Relaxed structures from a DFT study of interstitial Cr in Si3N4 (P63/m)

They can include metastable forms and reference structures, such as a clean host or a free molecule. Learned potentials proposed many of the starting structures, and made any amorphous part.

A periodic cell (CrN48Si36, charge -2), relaxed in r2SCAN:
85
Lattice="3.8028 -6.5866 5.8122 -7.6055 0 5.8122 -3.8028 -6.5866 -5.8122" pbc="T T T"
N -2.679 -8.759 -2.194
Si -5.979 -8.066 -2.183
N -6.195 -6.35 -2.191
N -2.372 -4.561 -2.236
N -0.762 -6.827 -0.922
N -0.977 -10.978 -0.724
Si -3.517 -9.191 -0.736
N -5.103 -8.464 -0.729
N -8.979 -6.78 -0.729
Si -6.162 -5.411 -0.737
Si -1.842 -5.409 -0.707
N -4.737 -4.423 -0.711
N -1.343 -1.932 -0.71
Cr -3.69 -6.406 0.277
Si -1.45 -7.498 0.604
Si -0.182 -10.427 0.73
N -7.57 -8.778 0.7
N -0.021 -8.729 0.746
Si -5.974 -8.105 0.742
Si -8.964 -7.745 0.703
N -6.088 -6.359 0.736
N -3.78 -2.159 0.745
Si -2.182 -1.502 0.732
N -2.783 -8.7 0.752
Si -3.981 -3.893 0.8
N -2.404 -4.511 0.861
N -8.954 -6.791 2.13
Si -2.386 -11.989 2.176
Si -5.357 -11.642 2.194
N -3.769 -10.961 2.193
N -0.995 -10.969 2.174
Si -3.547 -9.24 2.195
N -5.148 -8.591 2.183
N -1.283 -6.735 2.236
Si -6.152 -5.401 2.202
Si 1.404 -5.425 2.189
Si -9.158 -5.054 2.18
Si -1.561 -5.028 2.239
N -7.561 -4.393 2.163
N 0.044 -4.356 2.231
N -4.859 -4.268 2.245
Si -7.37 -2.674 2.194
Si 0.266 -2.652 2.186
N -1.32 -1.92 2.191
N -7.509 -8.846 3.529
N -6.186 -11.225 3.647
Si -7.766 -10.521 3.625
Si -0.139 -10.494 3.62
Si -5.963 -8.101 3.632
Si 1.627 -8.099 3.647
Si -8.842 -7.761 3.576
Si -1.325 -7.712 3.631
N -6.039 -6.375 3.602
Si -5.171 -1.152 3.64
N 0.034 -8.772 3.661
N -2.748 -8.731 3.652
N 1.453 -6.365 3.652
N -2.407 -4.575 3.698
Si -4.008 -3.882 3.687
N -6.577 -2.168 3.654
N -3.763 -2.162 3.659
Si -5.354 -11.642 5.1
N -3.754 -10.963 5.095
Si -3.568 -9.235 5.1
N -5.16 -8.559 5.103
N -1.371 -6.767 5.106
Si -6.328 -5.462 5.086
Si 1.417 -5.401 5.091
Si -1.551 -5.04 5.116
N -7.683 -4.42 5.117
N -4.846 -4.4 5.111
N 0.04 -4.342 5.106
Si -7.409 -2.744 5.098
N -6.2 -11.176 6.532
N -2.761 -8.738 6.549
Si -1.355 -7.722 6.548
N 1.436 -6.355 6.542
Si -4.006 -3.918 6.538
N -6.559 -2.178 6.528
Si -6.033 -8.094 6.553
N -6.133 -6.37 6.568
N -2.396 -4.597 6.562
N -5.15 -8.544 7.998
N -1.393 -6.782 8.003
N -4.781 -4.426 8

A periodic cell (CrN48Si36, charge -2, atomic moments summing to 1.8 μB), relaxed in r2SCAN:
85
Lattice="3.8028 -6.5866 5.8122 -7.6055 0 5.8122 -3.8028 -6.5866 -5.8122" pbc="T T T"
N -2.369 -4.527 -2.257
N -2.679 -8.747 -2.178
Si -5.966 -8.076 -2.167
N -6.166 -6.358 -2.174
N -0.785 -6.794 -0.903
N -0.981 -10.984 -0.734
Si -3.49 -9.234 -0.707
N -5.073 -8.461 -0.707
N -8.979 -6.78 -0.728
Si -6.188 -5.392 -0.736
Si -1.75 -5.303 -0.741
N -4.79 -4.364 -0.74
N -1.344 -1.931 -0.71
Cr -3.627 -6.284 0.2
Si -1.573 -7.503 0.624
Si -0.209 -10.406 0.726
N -7.562 -8.773 0.702
N -0.034 -8.714 0.743
Si -5.968 -8.102 0.747
Si -8.959 -7.739 0.709
N -6.095 -6.351 0.731
N -3.78 -2.166 0.748
Si -2.183 -1.508 0.736
N -2.669 -8.954 0.771
N -2.388 -4.514 0.848
Si -3.984 -3.899 0.786
N -8.959 -6.782 2.134
Si -2.379 -12.003 2.181
Si -5.37 -11.662 2.196
N -3.783 -11.005 2.222
N -0.989 -10.989 2.176
Si -3.531 -9.296 2.193
N -5.115 -8.573 2.175
Si -6.166 -5.395 2.2
Si 1.41 -5.423 2.189
Si -9.169 -5.043 2.159
Si -1.547 -5.028 2.246
N -7.568 -4.387 2.162
N 0.05 -4.352 2.227
N -4.85 -4.287 2.242
Si -7.379 -2.667 2.192
Si 0.273 -2.647 2.197
N -1.319 -1.928 2.198
N -1.304 -6.731 2.263
N -7.503 -8.832 3.532
N -6.2 -11.23 3.64
Si -7.772 -10.513 3.624
Si -0.153 -10.477 3.611
Si -5.948 -8.098 3.628
Si 1.624 -8.097 3.641
Si -8.836 -7.744 3.591
Si -1.336 -7.717 3.64
N -6.043 -6.373 3.598
N 1.461 -6.367 3.648
Si -5.167 -1.155 3.644
N 0.033 -8.762 3.659
N -2.751 -8.749 3.651
N -2.409 -4.572 3.698
Si -4.007 -3.884 3.686
N -6.575 -2.167 3.652
N -3.757 -2.165 3.666
Si -5.374 -11.642 5.097
N -3.779 -10.962 5.099
Si -3.574 -9.236 5.1
N -5.16 -8.55 5.103
N -1.39 -6.78 5.117
Si -6.328 -5.467 5.086
Si 1.418 -5.411 5.089
Si -1.559 -5.057 5.114
N -7.67 -4.398 5.106
N -4.85 -4.396 5.11
N 0.028 -4.375 5.086
Si -7.401 -2.718 5.1
N -6.219 -11.172 6.521
N 1.439 -6.365 6.544
Si -4.005 -3.916 6.537
N -6.556 -2.169 6.535
N -2.765 -8.748 6.551
Si -6.051 -8.09 6.551
Si -1.361 -7.735 6.552
N -6.129 -6.363 6.568
N -2.4 -4.603 6.562
N -5.153 -8.537 7.993
N -1.398 -6.797 8.006
N -4.786 -4.412 7.997

A periodic cell (CrN48Si36, charge -1, atomic moments summing to 2.7 μB), relaxed in r2SCAN:
85
Lattice="3.8028 -6.5866 5.8122 -7.6055 0 5.8122 -3.8028 -6.5866 -5.8122" pbc="T T T"
N -2.79 -8.766 -2.183
N -6.213 -6.388 -2.175
N -2.438 -4.605 -2.242
N -1.42 -6.762 -0.754
Si -1.498 -5.013 -0.837
N -4.826 -4.414 -0.755
N -1.346 -1.901 -0.761
N -1.036 -11.013 -0.728
Si -3.601 -9.269 -0.732
N -5.169 -8.529 -0.717
N -9.025 -6.801 -0.73
Si -6.212 -5.419 -0.729
N -2.106 -4.234 0.5
Si -0.24 -10.489 0.718
N -7.602 -8.789 0.744
N -2.787 -8.775 0.719
N -0.025 -8.766 0.711
Si -6.02 -8.092 0.724
Si -8.993 -7.756 0.717
Si -1.406 -7.713 0.703
N -6.236 -6.367 0.746
Si -2.248 -1.617 0.718
Si -3.862 -4.225 0.767
N -3.819 -2.321 0.761
Cr -3.757 -6.224 2.045
Si -9.246 -5.071 2.134
Si -1.75 -4.93 2.103
N -7.674 -4.376 2.143
Si -2.422 -12.053 2.171
Si -5.388 -11.689 2.197
N -3.802 -10.998 2.192
N -1.035 -10.999 2.166
Si -3.583 -9.293 2.179
N -5.153 -8.518 2.182
N -9.026 -6.797 2.163
N -1.568 -6.763 2.153
Si -6.321 -5.418 2.22
Si 1.325 -5.409 2.184
N -0.047 -4.387 2.195
Si -7.416 -2.663 2.168
Si 0.194 -2.687 2.175
N -1.37 -1.953 2.192
N -4.924 -4.43 2.317
N -6.24 -11.214 3.633
Si -7.834 -10.521 3.636
Si -0.226 -10.486 3.634
N -7.622 -8.801 3.626
N -2.793 -8.771 3.634
N -0.014 -8.758 3.606
Si -6.034 -8.126 3.643
Si 1.583 -8.088 3.623
Si -9 -7.741 3.623
Si -1.405 -7.72 3.625
N 1.361 -6.372 3.623
N -6.594 -2.154 3.608
Si -2.216 -1.522 3.635
Si -5.184 -1.161 3.622
N -6.242 -6.416 3.651
N -2.384 -4.509 3.741
Si -4.008 -3.907 3.688
N -3.809 -2.192 3.666
N -7.51 -4.374 4.959
Si -5.402 -11.664 5.078
N -3.815 -10.985 5.079
Si -3.598 -9.271 5.091
N -5.19 -8.563 5.089
N -1.409 -6.808 5.101
Si 1.366 -5.459 5.098
Si -6.186 -5.433 5.084
Si -1.579 -5.072 5.13
N -4.784 -4.438 5.145
N 0.009 -4.395 5.126
Si -7.395 -2.655 5.062
N -6.267 -11.205 6.503
N -2.808 -8.76 6.535
Si -6.034 -8.094 6.535
Si -1.344 -7.821 6.54
N -6.234 -6.372 6.545
N 1.383 -6.431 6.537
N -6.592 -2.186 6.533
N -2.414 -4.622 6.589
Si -3.996 -3.927 6.578
N -5.194 -8.536 7.978
N -1.392 -6.818 7.981
N -4.843 -4.422 8.005

A periodic cell (CrN48Si36, charge -1, atomic moments summing to 3.8 μB), relaxed in r2SCAN:
85
Lattice="3.8028 -6.5866 5.8122 -7.6055 0 5.8122 -3.8028 -6.5866 -5.8122" pbc="T T T"
N -2.804 -8.78 -2.197
N -6.213 -6.37 -2.183
N -2.432 -4.646 -2.204
N -1.019 -11.018 -0.73
Si -3.585 -9.26 -0.73
N -5.158 -8.508 -0.716
N -9.046 -6.79 -0.725
N -1.413 -6.788 -0.727
Si -6.238 -5.427 -0.737
Si -1.584 -5.041 -0.739
N -4.837 -4.419 -0.73
N -1.354 -1.93 -0.73
N -2.38 -4.422 0.623
Si -0.209 -10.516 0.712
N -7.629 -8.791 0.717
N -2.725 -8.8 0.707
N 0.038 -8.823 0.667
Si -6.047 -8.112 0.708
Si -9.02 -7.757 0.724
Si -1.319 -7.756 0.726
N -6.238 -6.375 0.725
Si -4.002 -3.871 0.695
N -3.828 -2.153 0.723
Si -2.216 -1.517 0.724
Si -2.43 -12.011 2.176
Si -5.399 -11.629 2.184
N -3.805 -10.955 2.19
N -1.016 -11.003 2.172
Si -3.553 -9.236 2.176
N -5.196 -8.561 2.17
N -1.018 -6.867 2.17
N -9.022 -6.8 2.171
Cr -3.914 -6.581 2.231
Si -6.268 -5.399 2.171
Si 1.262 -5.447 2.172
Si -1.871 -5.249 2.177
Si -9.214 -5.08 2.167
N -7.633 -4.372 2.164
N -4.84 -4.364 2.176
N -0.113 -4.433 2.17
Si -7.406 -2.655 2.174
Si 0.157 -2.745 2.175
N -1.375 -1.926 2.176
N -6.245 -11.185 3.631
Si -7.854 -10.515 3.618
Si -0.204 -10.52 3.632
N -7.637 -8.791 3.616
N -2.721 -8.808 3.649
Si -6.051 -8.126 3.635
Si 1.599 -8.094 3.635
Si -9.022 -7.745 3.63
Si -1.319 -7.749 3.623
N -6.207 -6.383 3.614
N 1.417 -6.379 3.643
N -6.594 -2.167 3.624
N -3.821 -2.149 3.632
Si -2.21 -1.516 3.627
Si -5.204 -1.134 3.624
N 0.036 -8.824 3.679
N -2.373 -4.398 3.723
Si -3.999 -3.864 3.654
N -7.592 -4.39 5.038
Si -5.411 -11.652 5.08
N -3.818 -10.977 5.086
Si -3.582 -9.264 5.079
N -5.17 -8.558 5.062
N -1.423 -6.762 5.066
Si -6.221 -5.428 5.078
Si 1.375 -5.435 5.085
Si -1.592 -5.016 5.091
N -4.835 -4.397 5.078
N 0.01 -4.382 5.12
Si -7.4 -2.673 5.081
N -6.236 -11.222 6.532
N -2.795 -8.744 6.535
Si -6.005 -8.102 6.524
Si -1.4 -7.704 6.526
N -6.17 -6.383 6.509
N 1.393 -6.373 6.541
Si -4.043 -3.928 6.547
N -6.603 -2.203 6.544
N -2.439 -4.6 6.561
N -5.183 -8.546 7.985
N -1.434 -6.766 7.99
N -4.878 -4.421 7.987

A periodic cell (CrN96Si72, charge +2, atomic moments summing to 3.4 μB), relaxed in r2SCAN:
169
Lattice="0 13.1731 0 11.4083 6.5866 0 -3.8028 6.5866 -11.6244" pbc="T T T"
N -2.439 8.547 -10.898
N 1.016 10.996 -10.907
N 3.805 10.975 -10.904
Si 5.394 11.649 -10.879
Si -2.212 11.656 -10.898
Si 2.422 12.013 -10.9
N -2.386 13.379 -10.903
N 5.228 13.377 -10.9
N 1.378 15.138 -10.906
Si -0.205 15.847 -10.901
Si 7.395 15.86 -10.877
N -2.783 17.581 -10.889
N 0.006 17.563 -10.903
N 4.823 17.575 -10.899
N 7.605 17.57 -10.898
Si 1.597 18.243 -10.895
Si -1.377 18.594 -10.876
Si 6.218 18.605 -10.893
N 1.403 19.968 -10.902
N 5.179 21.732 -10.899
Si 3.592 22.431 -10.895
N -0.002 8.781 -9.454
Si 0.208 10.497 -9.452
N 2.395 12.965 -9.451
Si -2.42 14.331 -9.451
Si 2.214 14.69 -9.451
N -1.017 15.35 -9.453
N 3.805 15.366 -9.451
N -1.411 6.38 -9.438
Si -1.592 8.104 -9.438
N 2.784 8.763 -9.445
N -1.377 11.201 -9.449
N 6.232 11.202 -9.435
Si 5.186 14.329 -9.438
N 6.586 15.35 -9.435
Si 4.012 17.084 -9.444
N 2.43 17.792 -9.445
N 6.193 19.552 -9.444
Si 1.382 20.916 -9.445
Si 6.012 21.276 -9.443
N 7.604 21.953 -9.447
Si 7.816 23.668 -9.432
Si -1.383 5.429 -7.986
N -2.426 8.559 -7.987
Si 3.593 9.262 -7.993
N 1.019 10.996 -8.001
N 3.801 10.98 -7.986
Si -2.211 11.656 -7.998
Si 5.392 11.656 -7.985
Si 2.42 12.017 -7.999
N -2.391 13.38 -7.999
N 5.211 13.382 -7.986
N 1.373 15.144 -8.002
Si 7.398 15.85 -7.985
Si -0.21 15.851 -8.004
N 0.002 17.566 -7.99
N 4.822 17.583 -7.991
N 7.608 17.565 -7.983
Si 1.593 18.243 -7.994
Si 6.224 18.604 -7.992
N 1.413 19.967 -7.993
N 5.175 21.727 -7.991
N 8.622 24.169 -7.983
Si 0.21 10.486 -6.559
Si 2.211 14.697 -6.557
Si 8.982 20.926 -6.561
N -1.417 6.381 -6.534
Si 1.387 7.741 -6.543
Si -1.59 8.104 -6.538
N 0.001 8.776 -6.538
N 2.782 8.771 -6.537
Si 7.811 10.5 -6.535
N -1.364 11.213 -6.539
N 6.228 11.208 -6.531
N 2.377 12.969 -6.537
Si 5.184 14.333 -6.537
N -1.019 15.351 -6.548
N 3.801 15.371 -6.533
N 6.59 15.351 -6.529
Si 4.013 17.089 -6.542
N 2.427 17.787 -6.538
N 6.203 19.552 -6.535
Si 6.008 21.276 -6.541
N 7.599 21.956 -6.533
N -0.003 4.398 -5.079
Si 1.593 5.067 -5.091
Si -1.389 5.432 -5.088
N 1.42 6.789 -5.088
N 5.168 8.558 -5.086
Si 3.587 9.267 -5.088
N 1.021 10.971 -5.094
N 3.795 10.993 -5.064
N 8.627 10.987 -5.081
Si 5.393 11.662 -5.085
Si 2.404 12.004 -5.108
N 5.19 13.384 -5.078
N 1.367 15.148 -5.094
N 8.993 15.161 -5.078
Si -0.215 15.868 -5.112
Si 7.404 15.851 -5.085
N 4.831 17.584 -5.085
N 7.63 17.569 -5.061
Si 9.208 18.261 -5.104
Si 6.235 18.605 -5.086
N 9.021 19.981 -5.091
Si 2.23 14.737 -3.661
Si 8.939 20.949 -3.665
N -1.015 2.162 -3.637
N 2.419 4.593 -3.631
N 6.22 6.383 -3.63
Si 1.394 7.726 -3.638
Si 5.994 8.104 -3.637
N -0.005 8.751 -3.629
N 2.772 8.777 -3.632
N 7.582 8.793 -3.623
Si 0.257 10.425 -3.645
Si 7.81 10.514 -3.632
N 6.234 11.218 -3.633
N 2.212 12.964 -3.61
N 9.982 12.961 -3.632
Si 5.2 14.327 -3.631
Si 9.805 14.675 -3.631
N 6.594 15.349 -3.631
N 3.808 15.368 -3.623
Si 4.017 17.094 -3.639
N 10.144 17.922 -3.611
Cr 0 13.173 -2.908
Si -0.257 2.747 -2.167
N 0.005 4.422 -2.184
Si 1.603 5.084 -2.181
Si 6.208 5.432 -2.182
N 1.427 6.798 -2.18
N 5.175 8.542 -2.179
Si 3.598 9.245 -2.18
N 1.015 11.012 -2.175
N 3.826 10.967 -2.189
N 8.636 10.982 -2.18
Si 5.414 11.656 -2.175
Si 10.014 12.033 -2.174
N 5.189 13.376 -2.182
N 1.263 15.01 -2.201
N 8.989 15.167 -2.181
Si 7.391 15.838 -2.173
N 4.814 17.584 -2.182
N 7.6 17.565 -2.189
Si 9.178 18.196 -2.151
N 9.196 19.969 -2.203
Si 2.469 11.984 -2.147
N 3.778 15.364 -0.751
Si 4.005 3.909 -0.727
N 2.415 4.599 -0.734
N 6.219 6.376 -0.734
Si 1.389 7.741 -0.724
Si 9.004 7.756 -0.705
Si 6.016 8.098 -0.727
N 0.002 8.775 -0.733
N 2.781 8.773 -0.731
N 7.614 8.766 -0.748
N 10.387 8.789 -0.718
Si 0.215 10.478 -0.7
Si 7.821 10.492 -0.725
N 6.24 11.202 -0.726
N 2.387 12.952 -0.721
N 9.989 12.97 -0.724
Si 5.173 14.327 -0.726
Si 2.2 14.672 -0.708
Si 9.815 14.693 -0.721
N 6.578 15.348 -0.727
N 10.041 17.785 -0.718

A periodic cell (CrN96Si72, atomic moments summing to 3.3 μB), relaxed in r2SCAN:
169
Lattice="0 13.1731 0 11.4083 6.5866 0 -3.8028 6.5866 -11.6244" pbc="T T T"
N -2.437 8.58 -10.902
N 1.024 10.994 -10.892
N 3.813 10.991 -10.894
Si -2.234 11.662 -10.895
Si 5.403 11.671 -10.899
Si 2.419 12.022 -10.889
N -2.38 13.391 -10.896
N 5.226 13.39 -10.899
N 1.382 15.151 -10.892
Si -0.21 15.842 -10.895
Si 7.385 15.899 -10.899
N -2.789 17.606 -10.902
N -0.01 17.564 -10.9
N 4.777 17.598 -10.899
N 7.567 17.615 -10.896
Si 1.579 18.211 -10.897
Si -1.384 18.611 -10.905
Si 6.188 18.739 -10.898
Cr 4.019 19.707 -10.9
N 1.46 19.962 -10.897
N 5.157 21.648 -10.898
Si 3.592 22.462 -10.897
N -1.401 6.387 -9.458
Si -1.596 8.112 -9.455
N 0.001 8.783 -9.451
N 7.617 21.974 -9.45
Si 7.819 23.684 -9.452
N 2.789 8.773 -9.439
Si 0.205 10.505 -9.442
N -1.38 11.201 -9.447
N 6.228 11.201 -9.45
N 2.393 12.968 -9.439
Si -2.417 14.331 -9.44
Si 5.197 14.333 -9.443
Si 2.214 14.693 -9.438
N -1.014 15.355 -9.441
N 3.809 15.359 -9.431
N 6.587 15.368 -9.446
Si 4.02 17.072 -9.43
N 2.42 17.772 -9.437
Si 1.381 20.922 -9.434
Si 6.044 21.271 -9.403
N 6.326 19.58 -9.325
Si -1.38 5.435 -8.006
N -2.425 8.548 -8
Si 3.602 9.269 -7.978
N 1.019 10.997 -7.99
N 3.805 10.983 -7.992
Si -2.2 11.655 -7.986
Si 5.398 11.656 -7.993
Si 2.42 12.019 -7.988
N -2.36 13.381 -7.987
N 5.226 13.381 -7.993
N 1.38 15.144 -7.986
Si -0.205 15.848 -7.989
Si 7.404 15.847 -7.99
N -0.001 17.567 -7.997
N 4.834 17.59 -7.981
N 7.627 17.552 -7.955
Si 1.591 18.238 -7.982
N 1.419 19.967 -7.99
N 5.184 21.741 -7.97
N 8.623 24.18 -8.001
Si 6.259 18.6 -7.937
N -1.402 6.38 -6.561
Si -1.585 8.103 -6.551
Si 1.39 7.743 -6.533
N 0.007 8.78 -6.542
N 2.791 8.765 -6.531
Si 0.215 10.497 -6.535
Si 7.816 10.492 -6.55
N -1.366 11.202 -6.532
N 6.234 11.202 -6.544
N 2.397 12.968 -6.537
Si 5.192 14.329 -6.539
Si 2.218 14.693 -6.534
N 6.596 15.343 -6.539
N -1.012 15.354 -6.536
N 3.81 15.369 -6.535
Si 4.023 17.088 -6.53
N 2.435 17.79 -6.535
N 6.196 19.547 -6.484
Si 8.999 20.913 -6.537
Si 6.021 21.269 -6.52
N 7.612 21.948 -6.544
N 0.007 4.39 -5.1
Si 1.599 5.066 -5.082
Si -1.379 5.424 -5.118
N 1.422 6.792 -5.084
N 5.184 8.558 -5.071
Si 3.602 9.263 -5.079
N 1.025 10.995 -5.083
N 3.811 10.979 -5.088
N 8.626 10.99 -5.103
Si 5.402 11.654 -5.09
Si 2.427 12.015 -5.086
N 5.218 13.379 -5.087
N 1.383 15.142 -5.082
N 8.988 15.143 -5.101
Si -0.202 15.848 -5.086
Si 7.404 15.846 -5.089
N 4.827 17.574 -5.07
N 7.612 17.561 -5.066
Si 9.203 18.239 -5.082
Si 6.227 18.598 -5.051
N 9.023 19.964 -5.083
N 10.001 12.961 -3.685
Si 9.824 14.683 -3.652
N -1.01 2.172 -3.635
N 2.436 4.614 -3.632
N 6.198 6.38 -3.606
Si 1.395 7.741 -3.63
Si 6.02 8.106 -3.621
N 0.008 8.777 -3.633
N 2.79 8.77 -3.629
N 7.613 8.782 -3.633
Si 0.214 10.495 -3.631
Si 7.825 10.501 -3.642
N 6.237 11.205 -3.637
N 2.401 12.966 -3.637
Si 5.192 14.328 -3.636
Si 2.217 14.689 -3.631
N 6.595 15.346 -3.636
N 3.809 15.364 -3.625
Si 4.015 17.081 -3.623
N 10.039 17.789 -3.629
Si 8.995 20.915 -3.634
Si -0.201 2.673 -2.185
N 0.021 4.379 -2.213
Si 1.602 5.069 -2.179
Si 6.222 5.43 -2.162
N 1.443 6.796 -2.18
N 5.182 8.56 -2.172
Si 3.597 9.263 -2.175
N 1.019 11.009 -2.18
N 3.804 10.982 -2.181
N 8.635 11.004 -2.191
Si 5.395 11.651 -2.188
Si 2.424 12.022 -2.184
Si 10.062 12.013 -2.233
N 5.222 13.379 -2.179
N 1.378 15.132 -2.18
N 8.988 15.154 -2.202
Si 7.405 15.854 -2.191
N 4.821 17.581 -2.168
N 7.607 17.568 -2.17
Si 9.2 18.242 -2.18
N 9.029 19.966 -2.179
N 10.133 12.994 -0.846
Si 9.847 14.685 -0.769
Si 4.007 3.917 -0.718
N 2.422 4.615 -0.718
N 6.195 6.381 -0.713
Si 1.386 7.745 -0.727
Si 9 7.746 -0.73
Si 6.017 8.106 -0.722
N 0.012 8.802 -0.725
N 2.788 8.769 -0.724
N 7.612 8.773 -0.738
N 10.39 8.781 -0.728
Si 0.214 10.512 -0.728
Si 7.822 10.485 -0.742
N 6.223 11.185 -0.733
N 2.403 12.973 -0.729
Si 5.184 14.335 -0.735
Si 2.206 14.698 -0.724
N 3.803 15.369 -0.717
N 6.591 15.359 -0.73
N 10.031 17.788 -0.724

A periodic cell (CrN96Si72, charge -2, atomic moments summing to 3.1 μB), relaxed in r2SCAN:
169
Lattice="0 13.1731 0 11.4083 6.5866 0 -3.8028 6.5866 -11.6244" pbc="T T T"
Cr 3.892 19.998 -11.439
Si 6.026 18.827 -10.992
N -2.454 8.576 -10.909
N 1 11.007 -10.901
N 3.778 11.057 -10.892
Si -2.284 11.661 -10.899
Si 5.397 11.671 -10.895
Si 2.384 12.052 -10.898
N -2.347 13.39 -10.882
N 5.207 13.399 -10.899
N 1.359 15.149 -10.9
Si -0.242 15.838 -10.916
Si 7.352 15.928 -10.904
N 4.905 17.378 -10.885
N -2.795 17.582 -10.907
N -0.003 17.563 -10.904
N 7.539 17.619 -10.881
Si 1.601 18.21 -10.904
Si -1.394 18.592 -10.911
N 1.483 19.969 -10.901
N 5.231 21.982 -10.751
Si 3.616 22.526 -10.846
N -1.405 6.385 -9.467
Si -1.611 8.113 -9.469
N -0.009 8.78 -9.459
Si 0.19 10.505 -9.451
N -1.393 11.196 -9.451
Si 4.042 17.051 -9.451
N 2.442 17.767 -9.451
N 2.756 8.823 -9.416
N 6.252 11.261 -9.434
N 2.352 12.98 -9.439
Si -2.418 14.331 -9.445
Si 5.189 14.334 -9.444
Si 2.193 14.701 -9.442
N 3.787 15.343 -9.415
N 6.593 15.34 -9.437
N -1.015 15.361 -9.439
N 6.284 19.616 -9.37
Si 1.388 20.938 -9.439
Si 6.032 21.329 -9.396
N 7.635 21.984 -9.397
Si 7.82 23.69 -9.445
Si -1.371 5.438 -8.013
N -2.423 8.554 -8.004
Si 3.605 9.281 -7.973
N 1.009 11.004 -7.996
N 3.805 10.999 -7.99
Si -2.208 11.656 -7.995
Si 5.402 11.67 -7.988
Si 2.412 12.025 -7.995
N -2.362 13.382 -7.984
N 5.208 13.387 -7.984
N 1.372 15.153 -7.982
Si 7.4 15.85 -7.996
Si -0.21 15.859 -7.996
N 0.014 17.576 -8.007
N 4.84 17.585 -7.996
N 7.616 17.56 -7.963
Si 1.611 18.24 -8.005
Si 6.25 18.623 -7.995
N 1.433 19.969 -8.002
N 8.635 24.186 -7.99
N 5.182 21.756 -7.932
N -1.39 6.383 -6.566
Si -1.581 8.105 -6.559
N 0.012 8.782 -6.556
N 2.445 17.793 -6.551
Si 1.398 7.746 -6.546
N 2.788 8.779 -6.526
Si 0.214 10.5 -6.539
Si 7.825 10.498 -6.543
N -1.368 11.202 -6.538
N 6.245 11.215 -6.537
N 2.393 12.972 -6.539
Si 5.193 14.336 -6.538
Si 2.219 14.699 -6.54
N 6.598 15.348 -6.537
N -1.014 15.356 -6.541
N 3.811 15.374 -6.532
Si 4.032 17.092 -6.548
N 6.201 19.55 -6.511
Si 8.996 20.915 -6.54
Si 6.021 21.273 -6.512
N 7.614 21.955 -6.526
N 0.015 4.388 -5.125
Si 1.607 5.065 -5.098
Si -1.367 5.432 -5.118
N 1.44 6.792 -5.104
N 5.186 8.564 -5.066
Si 3.607 9.273 -5.08
N 1.026 10.997 -5.088
N 3.818 10.989 -5.092
N 8.635 10.998 -5.094
Si 5.41 11.661 -5.086
Si 2.426 12.016 -5.088
N 5.222 13.384 -5.086
N 1.386 15.14 -5.085
N 8.995 15.137 -5.115
Si -0.2 15.847 -5.092
Si 7.414 15.843 -5.087
N 4.838 17.576 -5.087
N 7.617 17.562 -5.072
Si 9.207 18.241 -5.085
Si 6.235 18.603 -5.072
N 9.011 19.964 -5.09
N 2.454 4.607 -3.658
N 0.03 8.775 -3.663
N 10.031 12.961 -3.686
N -1.01 15.32 -3.653
N 6.193 6.386 -3.622
Si 1.413 7.738 -3.645
Si 6.013 8.113 -3.615
N 2.79 8.787 -3.644
N 7.607 8.793 -3.631
Si 0.215 10.491 -3.629
Si 7.839 10.513 -3.625
N 6.244 11.212 -3.632
N 2.396 12.955 -3.633
Si 5.201 14.329 -3.633
Si 2.224 14.679 -3.635
Si 9.84 14.693 -3.649
N 3.814 15.358 -3.632
N 6.59 15.356 -3.638
Si 4.027 17.076 -3.638
N 10.049 17.809 -3.636
Si 8.982 20.913 -3.637
N 0.063 4.317 -2.296
N 9.017 15.221 -2.264
Si -0.192 2.636 -2.201
Si 1.614 5.065 -2.2
Si 6.217 5.436 -2.171
N 1.517 6.79 -2.222
N 5.16 8.561 -2.175
Si 3.564 9.256 -2.165
N 1.006 10.983 -2.169
N 3.795 10.977 -2.184
N 8.67 11.008 -2.184
Si 5.388 11.644 -2.182
Si 2.404 12.005 -2.175
Si 10.138 11.99 -2.236
N 5.219 13.381 -2.176
N 1.386 15.101 -2.188
Si 7.437 15.855 -2.194
N 4.815 17.582 -2.175
N 7.601 17.581 -2.176
Si 9.2 18.244 -2.178
N 9.008 19.97 -2.187
N 10.538 12.935 -0.913
N 7.6 8.777 -0.754
Si 3.988 3.922 -0.724
N 2.405 4.61 -0.724
N 6.161 6.396 -0.729
Si 1.26 7.706 -0.738
Si 8.989 7.751 -0.733
Si 6.009 8.124 -0.728
N -0.097 8.756 -0.709
N 2.727 8.76 -0.732
N 10.401 8.753 -0.749
Si 0.166 10.439 -0.721
Si 7.848 10.501 -0.723
N 6.205 11.133 -0.743
N 2.397 12.966 -0.727
Si 5.192 14.354 -0.736
Si 9.612 14.461 -0.71
Si 2.2 14.691 -0.72
N 3.799 15.37 -0.723
N 6.61 15.379 -0.711
N 10.034 17.833 -0.724
